Relaxed structures: C7H7Cl2CuN7

Hydrostatic pressure was applied to C7H7Cl2CuN7. The atoms and the lattice relaxed at each pressure.

C7H7Cl2CuN7 (P-1), spin-polarized, relaxed in r2SCAN+D3(BJ) (our DFT code) (doubtful: two programs disagree under rVV10):
{"group": "P-1", "cell": {"a": 6.971, "b": 8.128, "c": 10.599, "alpha": 102.03, "beta": 93.16, "gamma": 104.67}, "sites": [["C", "2i", 0.0306, 0.5967, 0.8282], ["C", "2i", 0.0322, 0.3187, 0.8675], ["C", "2i", 0.1269, 0.7838, 0.8301], ["C", "2i", 0.1342, 0.4903, 0.8711], ["C", "2i", 0.1682, 0.7441, 0.1803], ["C", "2i", 0.2622, 0.6313, 0.2228], ["C", "2i", 0.4765, 0.6905, 0.2783], ["Cl", "2i", 0.3786, 0.1983, 0.0497], ["Cl", "2i", 0.46, 0.1609, 0.3717], ["Cu", "2i", 0.3099, 0.3051, 0.2621], ["H", "2i", 0.1106, 0.2359, 0.9043], ["H", "2i", 0.1526, 0.8653, 0.9289], ["H", "2i", 0.2519, 0.8776, 0.1855], ["H", "2i", 0.272, 0.7992, 0.7933], ["H", "2i", 0.2908, 0.544, 0.9078], ["H", "2i", 0.4297, 0.2795, 0.7979], ["H", "2i", 0.4978, 0.192, 0.644], ["N", "2i", 0.0103, 0.1557, 0.2496], ["N", "2i", 0.0658, 0.9456, 0.6845], ["N", "2i", 0.1167, 0.0405, 0.6211], ["N", "2i", 0.164, 0.4645, 0.216], ["N", "2i", 0.1762, 0.4148, 0.5433], ["N", "2i", 0.3171, 0.4223, 0.6047], ["N", "2i", 0.4779, 0.4527, 0.671]]}

C7H7Cl2CuN7 (P-1), spin-polarized, relaxed in rVV10 (our DFT code) (doubtful: two programs disagree under rVV10):
{"group": "P-1", "cell": {"a": 7.023, "b": 8.16, "c": 10.533, "alpha": 102.24, "beta": 93.14, "gamma": 104.65}, "sites": [["C", "2i", 0.0314, 0.5984, 0.8282], ["C", "2i", 0.0343, 0.3187, 0.8654], ["C", "2i", 0.1288, 0.7862, 0.8314], ["C", "2i", 0.1352, 0.4912, 0.8702], ["C", "2i", 0.1658, 0.7443, 0.1829], ["C", "2i", 0.2613, 0.6312, 0.2244], ["C", "2i", 0.4759, 0.6924, 0.2796], ["Cl", "2i", 0.382, 0.1964, 0.0448], ["Cl", "2i", 0.4662, 0.1571, 0.3698], ["Cu", "2i", 0.3116, 0.3024, 0.2616], ["H", "2i", 0.1133, 0.2355, 0.9017], ["H", "2i", 0.1558, 0.8677, 0.932], ["H", "2i", 0.2488, 0.8788, 0.1895], ["H", "2i", 0.2734, 0.8007, 0.7937], ["H", "2i", 0.2918, 0.5452, 0.9073], ["H", "2i", 0.432, 0.2773, 0.7985], ["H", "2i", 0.4985, 0.189, 0.642], ["N", "2i", 0.0062, 0.1493, 0.2479], ["N", "2i", 0.0715, 0.9479, 0.6823], ["N", "2i", 0.122, 0.0405, 0.6156], ["N", "2i", 0.1638, 0.4632, 0.216], ["N", "2i", 0.1711, 0.4129, 0.5402], ["N", "2i", 0.3124, 0.4179, 0.6021], ["N", "2i", 0.4743, 0.4493, 0.6689]]}

C7H7Cl2CuN7 (P-1), at 1.5 GPa, spin-polarized, relaxed in r2SCAN+D3(BJ) (our DFT code) (doubtful: two programs disagree under rVV10):
{"group": "P-1", "cell": {"a": 6.812, "b": 7.777, "c": 10.299, "alpha": 101.47, "beta": 92.07, "gamma": 103.73}, "sites": [["C", "2i", 0.0252, 0.2996, 0.8764], ["C", "2i", 0.0332, 0.5864, 0.8255], ["C", "2i", 0.1337, 0.4735, 0.8733], ["C", "2i", 0.1343, 0.777, 0.8204], ["C", "2i", 0.1782, 0.7595, 0.1692], ["C", "2i", 0.2683, 0.6409, 0.2181], ["C", "2i", 0.484, 0.6961, 0.274], ["Cl", "2i", 0.391, 0.1931, 0.0503], ["Cl", "2i", 0.4562, 0.1497, 0.3823], ["Cu", "2i", 0.307, 0.3028, 0.268], ["H", "2i", 0.1015, 0.2123, 0.9175], ["H", "2i", 0.1716, 0.8641, 0.92], ["H", "2i", 0.267, 0.894, 0.1668], ["H", "2i", 0.2767, 0.7853, 0.7741], ["H", "2i", 0.2921, 0.5248, 0.9102], ["H", "2i", 0.4178, 0.2724, 0.8044], ["H", "2i", 0.4926, 0.1835, 0.6463], ["N", "2i", 0.0081, 0.1554, 0.2559], ["N", "2i", 0.067, 0.9545, 0.6778], ["N", "2i", 0.1158, 0.0582, 0.6152], ["N", "2i", 0.1639, 0.4717, 0.2177], ["N", "2i", 0.1766, 0.4305, 0.5404], ["N", "2i", 0.3148, 0.4306, 0.6045], ["N", "2i", 0.4734, 0.4557, 0.6742]]}

C7H7Cl2CuN7 (P-1), at 1.5 GPa, spin-polarized, relaxed in rVV10 (VASP) (doubtful: two programs disagree under rVV10):
{"group": "P-1", "cell": {"a": 6.859, "b": 7.828, "c": 10.221, "alpha": 101.8, "beta": 91.91, "gamma": 103.78}, "sites": [["C", "2i", 0.0295, 0.3004, 0.874], ["C", "2i", 0.0357, 0.5888, 0.826], ["C", "2i", 0.1367, 0.4754, 0.8729], ["C", "2i", 0.1373, 0.78, 0.8229], ["C", "2i", 0.1737, 0.7593, 0.1726], ["C", "2i", 0.2655, 0.6404, 0.22], ["C", "2i", 0.4818, 0.6974, 0.2752], ["Cl", "2i", 0.3917, 0.1905, 0.046], ["Cl", "2i", 0.4622, 0.1476, 0.3806], ["Cu", "2i", 0.3066, 0.3002, 0.268], ["H", "2i", 0.106, 0.2128, 0.9143], ["H", "2i", 0.1723, 0.8667, 0.9246], ["H", "2i", 0.2616, 0.8946, 0.1719], ["H", "2i", 0.281, 0.7888, 0.7774], ["H", "2i", 0.2949, 0.5271, 0.9103], ["H", "2i", 0.422, 0.2718, 0.8055], ["H", "2i", 0.4944, 0.1808, 0.6446], ["N", "2i", 0.0016, 0.1501, 0.255], ["N", "2i", 0.0753, 0.9558, 0.6755], ["N", "2i", 0.1235, 0.0575, 0.609], ["N", "2i", 0.1617, 0.4701, 0.2176], ["N", "2i", 0.1726, 0.4292, 0.5379], ["N", "2i", 0.3118, 0.4269, 0.6025], ["N", "2i", 0.4714, 0.452, 0.6717]]}

C7H7Cl2CuN7 (P-1), at 3 GPa, spin-polarized, relaxed in r2SCAN+D3(BJ) (our DFT code) (doubtful: two programs disagree under rVV10):
{"group": "P-1", "cell": {"a": 6.735, "b": 7.96, "c": 9.77, "alpha": 72.53, "beta": 87.69, "gamma": 76.15}, "sites": [["C", "2i", 0.0243, 0.3922, 0.838], ["C", "2i", 0.0541, 0.6836, 0.8376], ["C", "2i", 0.098, 0.1915, 0.8712], ["C", "2i", 0.1395, 0.4993, 0.8682], ["C", "2i", 0.1416, 0.2432, 0.2215], ["C", "2i", 0.2494, 0.3579, 0.249], ["C", "2i", 0.4617, 0.2885, 0.3116], ["Cl", "2i", 0.4052, 0.7959, 0.008], ["Cl", "2i", 0.4925, 0.8419, 0.335], ["Cu", "2i", 0.3282, 0.6938, 0.2446], ["H", "2i", 0.0604, 0.1251, 0.9806], ["H", "2i", 0.1416, 0.7675, 0.8646], ["H", "2i", 0.2147, 0.101, 0.2449], ["H", "2i", 0.2624, 0.1502, 0.863], ["H", "2i", 0.2915, 0.4379, 0.9164], ["H", "2i", 0.4369, 0.7562, 0.7674], ["H", "2i", 0.47, 0.1741, 0.408], ["N", "2i", 0.0144, 0.8721, 0.2229], ["N", "2i", 0.0766, 0.0848, 0.6764], ["N", "2i", 0.1377, 0.0374, 0.5815], ["N", "2i", 0.1667, 0.5356, 0.2179], ["N", "2i", 0.1724, 0.5986, 0.531], ["N", "2i", 0.3166, 0.5936, 0.589], ["N", "2i", 0.4795, 0.5621, 0.6541]]}

C7H7Cl2CuN7 (P-1), at 3 GPa, spin-polarized, relaxed in rVV10 (our DFT code) (doubtful: two programs disagree under rVV10):
{"group": "P-1", "cell": {"a": 6.806, "b": 7.994, "c": 9.769, "alpha": 72.59, "beta": 87.75, "gamma": 75.96}, "sites": [["C", "2i", 0.0227, 0.392, 0.8387], ["C", "2i", 0.0547, 0.6851, 0.8336], ["C", "2i", 0.097, 0.1904, 0.8746], ["C", "2i", 0.1382, 0.4998, 0.8671], ["C", "2i", 0.1397, 0.241, 0.2274], ["C", "2i", 0.2492, 0.3559, 0.2523], ["C", "2i", 0.4611, 0.2843, 0.3155], ["Cl", "2i", 0.4087, 0.7956, 0.0035], ["Cl", "2i", 0.4972, 0.8442, 0.3303], ["Cu", "2i", 0.3324, 0.6938, 0.2422], ["H", "2i", 0.0562, 0.1257, 0.984], ["H", "2i", 0.1428, 0.7694, 0.8591], ["H", "2i", 0.2109, 0.0976, 0.2539], ["H", "2i", 0.2615, 0.149, 0.8691], ["H", "2i", 0.2896, 0.438, 0.9163], ["H", "2i", 0.4387, 0.7629, 0.7636], ["H", "2i", 0.4683, 0.1706, 0.4131], ["N", "2i", 0.0095, 0.8774, 0.2205], ["N", "2i", 0.0806, 0.0855, 0.6752], ["N", "2i", 0.1385, 0.0418, 0.5766], ["N", "2i", 0.1683, 0.5351, 0.2176], ["N", "2i", 0.1691, 0.5991, 0.5286], ["N", "2i", 0.313, 0.5986, 0.5859], ["N", "2i", 0.4764, 0.5669, 0.6513]]}
